Relaxed structures: ZnO

In ZnO, one Zn atom in 16 was replaced by Fe, Ag or Cd. All runs used one cell of 32 atoms, in which the atoms and the lattice relaxed.

ZnO (F-43m), relaxed in optPBE-vdW (VASP):
{"group": "F-43m", "cell": {"a": 4.634}, "sites": [["O", "4d", 0.25, 0.25, 0.75], ["Zn", "4a", 0, 0, 0]]}

Fe substituting for Zn in ZnO (F-43m), 1 in 16, spin-polarized, relaxed in r2SCAN (our DFT code) (doubtful: the run may have ended in a false, metastable or unconverged electronic or spin state):
{"group": "I-43m", "cell": {"a": 9.121}, "sites": [["Fe", "2a", 0, 0, 0], ["O", "8c", 0.1233, 0.1233, 0.8767], ["O", "24g", 0.125, 0.125, 0.3746], ["Zn", "6b", 0, 0, 0.5], ["Zn", "24g", 0.0003, 0.2509, 0.2509]]}

Fe substituting for Zn in ZnO (F-43m), 1 in 16, spin-polarized, relaxed in PBEsol (our DFT code):
{"group": "I-43m", "cell": {"a": 9.108}, "sites": [["Fe", "2a", 0, 0, 0], ["O", "8c", 0.123, 0.123, 0.877], ["O", "24g", 0.1251, 0.1251, 0.3747], ["Zn", "6b", 0, 0, 0.5], ["Zn", "24g", 0.0004, 0.2507, 0.2507]]}

Fe substituting for Zn in ZnO (F-43m), 1 in 16, spin-polarized, relaxed in optPBE-vdW (VASP):
{"group": "I-43m", "cell": {"a": 9.282}, "sites": [["Fe", "2a", 0, 0, 0], ["O", "8c", 0.1229, 0.1229, 0.8771], ["O", "24g", 0.1251, 0.1251, 0.3748], ["Zn", "6b", 0, 0, 0.5], ["Zn", "24g", 0.0005, 0.2507, 0.2507]]}

Fe substituting for Zn in ZnO (F-43m), 1 in 16, spin-polarized, relaxed in r2SCAN+rVV10 (our DFT code) (doubtful: the run may have ended in a false, metastable or unconverged electronic or spin state):
{"group": "I-43m", "cell": {"a": 9.093}, "sites": [["Fe", "2a", 0, 0, 0], ["O", "8c", 0.1233, 0.1233, 0.8767], ["O", "24g", 0.125, 0.125, 0.3746], ["Zn", "6b", 0, 0, 0.5], ["Zn", "24g", 0.0003, 0.251, 0.251]]}

Ag substituting for Zn in ZnO (F-43m), 1 in 16, spin-polarized, relaxed in r2SCAN (our DFT code):
{"group": "I-43m", "cell": {"a": 9.158}, "sites": [["Ag", "2a", 0, 0, 0], ["O", "8c", 0.1398, 0.1398, 0.8602], ["O", "24g", 0.1235, 0.1235, 0.3748], ["Zn", "6b", 0, 0, 0.5], ["Zn", "24g", 0.0013, 0.2521, 0.2521]]}

Ag substituting for Zn in ZnO (F-43m), 1 in 16, spin-polarized, relaxed in PBEsol (our DFT code):
{"group": "I-43m", "cell": {"a": 9.145}, "sites": [["Ag", "2a", 0, 0, 0], ["O", "8c", 0.1391, 0.1391, 0.8609], ["O", "24g", 0.1237, 0.1237, 0.3749], ["Zn", "6b", 0, 0, 0.5], ["Zn", "24g", 0.0014, 0.2518, 0.2518]]}

Ag substituting for Zn in ZnO (F-43m), 1 in 16, spin-polarized, relaxed in optPBE-vdW (VASP):
{"group": "I-43m", "cell": {"a": 9.324}, "sites": [["Ag", "2a", 0, 0, 0], ["O", "8c", 0.1392, 0.1392, 0.8608], ["O", "24g", 0.1236, 0.1236, 0.3748], ["Zn", "6b", 0, 0, 0.5], ["Zn", "24g", 0.0012, 0.2519, 0.2519]]}

Ag substituting for Zn in ZnO (F-43m), 1 in 16, spin-polarized, relaxed in r2SCAN+rVV10 (our DFT code):
{"group": "I-43m", "cell": {"a": 9.128}, "sites": [["Ag", "2a", 0, 0, 0], ["O", "8c", 0.1398, 0.1398, 0.8602], ["O", "24g", 0.1236, 0.1236, 0.3748], ["Zn", "6b", 0, 0, 0.5], ["Zn", "24g", 0.0015, 0.252, 0.252]]}

Cd substituting for Zn in ZnO (F-43m), 1 in 16, relaxed in r2SCAN (our DFT code):
{"group": "I-43m", "cell": {"a": 9.166}, "sites": [["Cd", "2a", 0, 0, 0], ["O", "8c", 0.1366, 0.1366, 0.8634], ["O", "24g", 0.1233, 0.1233, 0.3741], ["Zn", "6b", 0, 0, 0.5], ["Zn", "24g", 0.0004, 0.2531, 0.2531]]}

Cd substituting for Zn in ZnO (F-43m), 1 in 16, relaxed in PBEsol (our DFT code):
{"group": "I-43m", "cell": {"a": 9.156}, "sites": [["Cd", "2a", 0, 0, 0], ["O", "8c", 0.1364, 0.1364, 0.8636], ["O", "24g", 0.1234, 0.1234, 0.3741], ["Zn", "6b", 0, 0, 0.5], ["Zn", "24g", 0.0005, 0.253, 0.253]]}

Cd substituting for Zn in ZnO (F-43m), 1 in 16, relaxed in optPBE-vdW (VASP):
{"group": "I-43m", "cell": {"a": 9.334}, "sites": [["Cd", "2a", 0, 0, 0], ["O", "8c", 0.1364, 0.1364, 0.8636], ["O", "24g", 0.1234, 0.1234, 0.3741], ["Zn", "6b", 0, 0, 0.5], ["Zn", "24g", 0.0004, 0.2529, 0.2529]]}

Cd substituting for Zn in ZnO (F-43m), 1 in 16, relaxed in r2SCAN+rVV10 (our DFT code):
{"group": "I-43m", "cell": {"a": 9.137}, "sites": [["Cd", "2a", 0, 0, 0], ["O", "8c", 0.1367, 0.1367, 0.8633], ["O", "24g", 0.1233, 0.1233, 0.3741], ["Zn", "6b", 0, 0, 0.5], ["Zn", "24g", 0.0005, 0.2531, 0.2531]]}
